Computed properties of MgZnHgO3 (P2/m)

MgZnHgO3 was built from Cd2HgO3 (R-3m) by replacing Cd by Zn, then replacing 50% of the Zn by Mg in an ordered pattern.

Our DFT code relaxed the cell in HSE06, with our DFT code's soft PAW datasets, plane waves to 420 eV, Gaussian smearing of 0.02 eV, and energies, forces and stresses corrected to twice the k-points along each axis by r2SCAN's change. A copy was also relaxed with r2SCAN (our DFT code) and the hybrid CAM-B3LYP+SOC (our DFT code).

Computing times, on virtual CPUs of a shared AMD EPYC server
Method | k-points | One run
HSE06 (our DFT code) | 5×3×2 | 61 s on 1 CPU
r2SCAN (our DFT code) | 8×5×3 | 62 s on 1 CPU
r2SCAN+D3(BJ)-ATM (our DFT code) | 8×5×3 | 40 s on 1 CPU
CAM-B3LYP+SOC (our DFT code) | 5×3×2 | 4.2 min on 6 CPUs
One run is the wall time to compute the 12-atom cell from scratch, at fixed geometry with those k-points, plus any analysis of its bands, orbitals and charges, which differs between methods. Semilocal runs correct the energies, forces and stresses of HSE06 (our DFT code) and CAM-B3LYP+SOC (our DFT code) for a coarse k-mesh, and a single run's time leaves them out.

CAM-B3LYP is a long-range-corrected hybrid that was made for molecules, and leaves out a solid's screening. CAM-B3LYP typically makes a semiconductor's gap 2.5 eV too wide. The HSE06 k-mesh is coarse, which can put its gap about 0.05 eV off.

The crystal is monoclinic (P2/m). Its primitive cell in extended XYZ format, in Å:
12
Lattice="-1.5678 -2.7155 0 -4.6961 2.7113 0.0019 1.5679 -0.9053 -8.4551" pbc="T T T"
O 0 -1.81 -4.228
O -1.564 0.903 -4.227
O -3.149 1.818 -6.488
O -1.552 -0.914 -6.487
O 0.021 -0.012 -1.965
O -3.143 0.005 -1.966
Mg -3.12 1.801 -3.032
Mg -0.008 0.005 -5.421
Zn -1.565 -0.907 -3.008
Zn -3.131 -0.003 -5.445
Hg 0 0 0
Hg -3.132 -0.002 0.001

Property | HSE06 | r2SCAN | CAM-B3LYP+SOC
Band gap (eV) | 2.23 | 1.29 | 4.99
Formation energy (eV/atom) | −1.463 | −1.618 | n/a
Volume per atom (Å³) | 11.98 | 11.90 | 11.96
Bulk modulus (GPa) | n/a | n/a | 136

GAM in the program VASP disagrees on the volume per atom, giving 12.87 Å³. Local-orbital PBEsol in the program SIESTA has no result, as it relaxes the crystal to another structure.

At 0 K, HSE06 finds no imaginary vibration at the zone centre, though the machine-learned potential SevenNet-l3i5+D3(BJ) finds it unstable against strain.